Relaxed structures: SnPt2SSe5

In SnPt2SSe5, every Sn atom was replaced by Zr, Nb, Hf or W. Each began in the structure of SnPt2SSe5, and the atoms and the lattice relaxed within its symmetry.

SnPt2SSe5 (P3m1), relaxed in r2SCAN+rVV10 (VASP):
{"group": "P3m1", "cell": {"a": 3.728, "c": 16.835}, "sites": [["Pt", "1a", 0, 0, 0.0128], ["Pt", "1a", 0, 0, 0.3278], ["S", "1b", "1/3", "2/3", 0.3971], ["Se", "1b", "1/3", "2/3", 0.0899], ["Se", "1b", "1/3", "2/3", 0.7576], ["Se", "1c", "2/3", "1/3", 0.2521], ["Se", "1c", "2/3", "1/3", 0.5661], ["Se", "1c", "2/3", "1/3", 0.9351], ["Sn", "1a", 0, 0, 0.6615]]}

SnPt2SSe5 (P3m1), relaxed in LDA (SIESTA) (doubtful: it relaxed to a cell whose proportions differ from the given one's by over 8%):
{"group": "P3m1", "cell": {"a": 3.742, "c": 15.248}, "sites": [["Pt", "1a", 0, 0, 0.0138], ["Pt", "1a", 0, 0, 0.3296], ["S", "1b", "1/3", "2/3", 0.4034], ["Se", "1b", "1/3", "2/3", 0.0979], ["Se", "1b", "1/3", "2/3", 0.7674], ["Se", "1c", "2/3", "1/3", 0.2459], ["Se", "1c", "2/3", "1/3", 0.5537], ["Se", "1c", "2/3", "1/3", 0.9283], ["Sn", "1a", 0, 0, 0.66]]}

ZrPt2SSe5 (P3m1), relaxed in r2SCAN+rVV10 (VASP):
{"group": "P3m1", "cell": {"a": 3.712, "c": 16.814}, "sites": [["Pt", "1a", 0, 0, 0.0111], ["Pt", "1a", 0, 0, 0.329], ["S", "1b", "1/3", "2/3", 0.3988], ["Se", "1b", "1/3", "2/3", 0.0887], ["Se", "1b", "1/3", "2/3", 0.758], ["Se", "1c", "2/3", "1/3", 0.2527], ["Se", "1c", "2/3", "1/3", 0.5668], ["Se", "1c", "2/3", "1/3", 0.9328], ["Zr", "1a", 0, 0, 0.6621]]}

ZrPt2SSe5 (P3m1), relaxed in rev-vdW-DF2 (VASP):
{"group": "P3m1", "cell": {"a": 3.73, "c": 16.28}, "sites": [["Pt", "1a", 0, 0, 0.0131], ["Pt", "1a", 0, 0, 0.3267], ["S", "1b", "1/3", "2/3", 0.3991], ["Se", "1b", "1/3", "2/3", 0.0937], ["Se", "1b", "1/3", "2/3", 0.7623], ["Se", "1c", "2/3", "1/3", 0.2475], ["Se", "1c", "2/3", "1/3", 0.5636], ["Se", "1c", "2/3", "1/3", 0.9316], ["Zr", "1a", 0, 0, 0.6625]]}

ZrPt2SSe5 (P3m1), relaxed in LDA (SIESTA):
{"group": "P3m1", "cell": {"a": 3.674, "c": 15.692}, "sites": [["Pt", "1a", 0, 0, 0.0124], ["Pt", "1a", 0, 0, 0.3304], ["S", "1b", "1/3", "2/3", 0.4042], ["Se", "1b", "1/3", "2/3", 0.0965], ["Se", "1b", "1/3", "2/3", 0.7636], ["Se", "1c", "2/3", "1/3", 0.2467], ["Se", "1c", "2/3", "1/3", 0.5582], ["Se", "1c", "2/3", "1/3", 0.9272], ["Zr", "1a", 0, 0, 0.6607]]}

NbPt2SSe5 (P3m1), relaxed in r2SCAN+rVV10 (VASP):
{"group": "P3m1", "cell": {"a": 3.621, "c": 17.181}, "sites": [["Nb", "1a", 0, 0, 0.6617], ["Pt", "1a", 0, 0, 0.0051], ["Pt", "1a", 0, 0, 0.3356], ["S", "1b", "1/3", "2/3", 0.4063], ["Se", "1b", "1/3", "2/3", 0.0844], ["Se", "1b", "1/3", "2/3", 0.7544], ["Se", "1c", "2/3", "1/3", 0.2575], ["Se", "1c", "2/3", "1/3", 0.5692], ["Se", "1c", "2/3", "1/3", 0.9257]]}

NbPt2SSe5 (P3m1), relaxed in rev-vdW-DF2 (VASP):
{"group": "P3m1", "cell": {"a": 3.64, "c": 16.646}, "sites": [["Nb", "1a", 0, 0, 0.6618], ["Pt", "1a", 0, 0, 0.0072], ["Pt", "1a", 0, 0, 0.3336], ["S", "1b", "1/3", "2/3", 0.4069], ["Se", "1b", "1/3", "2/3", 0.0895], ["Se", "1b", "1/3", "2/3", 0.758], ["Se", "1c", "2/3", "1/3", 0.2525], ["Se", "1c", "2/3", "1/3", 0.5658], ["Se", "1c", "2/3", "1/3", 0.9246]]}

NbPt2SSe5 (P3m1), relaxed in LDA (SIESTA):
{"group": "P3m1", "cell": {"a": 3.59, "c": 16.022}, "sites": [["Nb", "1a", 0, 0, 0.6601], ["Pt", "1a", 0, 0, 0.0074], ["Pt", "1a", 0, 0, 0.3364], ["S", "1b", "1/3", "2/3", 0.4111], ["Se", "1b", "1/3", "2/3", 0.0934], ["Se", "1b", "1/3", "2/3", 0.7597], ["Se", "1c", "2/3", "1/3", 0.2506], ["Se", "1c", "2/3", "1/3", 0.5604], ["Se", "1c", "2/3", "1/3", 0.9209]]}

HfPt2SSe5 (P3m1), relaxed in r2SCAN+rVV10 (VASP):
{"group": "P3m1", "cell": {"a": 3.698, "c": 16.948}, "sites": [["Hf", "1a", 0, 0, 0.6618], ["Pt", "1a", 0, 0, 0.0107], ["Pt", "1a", 0, 0, 0.3296], ["S", "1b", "1/3", "2/3", 0.3993], ["Se", "1b", "1/3", "2/3", 0.0883], ["Se", "1b", "1/3", "2/3", 0.7553], ["Se", "1c", "2/3", "1/3", 0.2534], ["Se", "1c", "2/3", "1/3", 0.569], ["Se", "1c", "2/3", "1/3", 0.9326]]}

HfPt2SSe5 (P3m1), relaxed in rev-vdW-DF2 (VASP):
{"group": "P3m1", "cell": {"a": 3.72, "c": 16.436}, "sites": [["Hf", "1a", 0, 0, 0.6621], ["Pt", "1a", 0, 0, 0.0134], ["Pt", "1a", 0, 0, 0.3269], ["S", "1b", "1/3", "2/3", 0.3989], ["Se", "1b", "1/3", "2/3", 0.0936], ["Se", "1b", "1/3", "2/3", 0.7593], ["Se", "1c", "2/3", "1/3", 0.248], ["Se", "1c", "2/3", "1/3", 0.5656], ["Se", "1c", "2/3", "1/3", 0.9322]]}

HfPt2SSe5 (P3m1), relaxed in LDA (SIESTA):
{"group": "P3m1", "cell": {"a": 3.663, "c": 15.781}, "sites": [["Hf", "1a", 0, 0, 0.6606], ["Pt", "1a", 0, 0, 0.0121], ["Pt", "1a", 0, 0, 0.3308], ["S", "1b", "1/3", "2/3", 0.4045], ["Se", "1b", "1/3", "2/3", 0.0962], ["Se", "1b", "1/3", "2/3", 0.7608], ["Se", "1c", "2/3", "1/3", 0.2471], ["Se", "1c", "2/3", "1/3", 0.5609], ["Se", "1c", "2/3", "1/3", 0.9269]]}

WPt2SSe5 (P3m1), unstable to distortion according to a learned potential, relaxed in rev-vdW-DF2 (VASP):
{"group": "P3m1", "cell": {"a": 3.604, "c": 16.794}, "sites": [["Pt", "1a", 0, 0, 0.0033], ["Pt", "1a", 0, 0, 0.3384], ["S", "1b", "1/3", "2/3", 0.412], ["Se", "1b", "1/3", "2/3", 0.0864], ["Se", "1b", "1/3", "2/3", 0.7534], ["Se", "1c", "2/3", "1/3", 0.2564], ["Se", "1c", "2/3", "1/3", 0.5689], ["Se", "1c", "2/3", "1/3", 0.9203], ["W", "1a", 0, 0, 0.661]]}

WPt2SSe5 (P3m1), unstable to distortion according to a learned potential, relaxed in LDA (SIESTA):
{"group": "P3m1", "cell": {"a": 3.548, "c": 16.177}, "sites": [["Pt", "1a", 0, 0, 0.0036], ["Pt", "1a", 0, 0, 0.3405], ["S", "1b", "1/3", "2/3", 0.4158], ["Se", "1b", "1/3", "2/3", 0.0906], ["Se", "1b", "1/3", "2/3", 0.756], ["Se", "1c", "2/3", "1/3", 0.2535], ["Se", "1c", "2/3", "1/3", 0.5636], ["Se", "1c", "2/3", "1/3", 0.9165], ["W", "1a", 0, 0, 0.6599]]}
